Relaxed structures: Fe2CoNi8

In Fe2CoNi8, every Ni atom was replaced by Pd or Pt. Each began in the structure of Fe2CoNi8, and the atoms and the lattice relaxed within its symmetry.

Fe2CoPd8 (C2/m), spin-polarized, relaxed in PBEsol (VASP):
{"group": "C2/m", "cell": {"a": 13.74, "b": 3.814, "c": 5.972, "beta": 104.56}, "sites": [["Co", "2a", 0, 0, 0], ["Fe", "4i", 0.1361, 0.5, 0.1806], ["Pd", "4i", 0.0423, 0.5, 0.7454], ["Pd", "4i", 0.0897, 0, 0.441], ["Pd", "4i", 0.1784, 0, 0.9148], ["Pd", "4i", 0.2269, 0.5, 0.6348]]}

Fe2CoPd8 (C2/m), held on the lattice of Fe2CoNi8, spin-polarized, relaxed in PBEsol (VASP):
{"group": "C2/m", "cell": {"a": 12.532, "b": 3.469, "c": 5.516, "beta": 105.44}, "sites": [["Co", "2a", 0, 0, 0], ["Fe", "4i", 0.1358, 0.5, 0.1794], ["Pd", "4i", 0.0424, 0.5, 0.743], ["Pd", "4i", 0.0896, 0, 0.442], ["Pd", "4i", 0.179, 0, 0.9142], ["Pd", "4i", 0.2271, 0.5, 0.635]]}
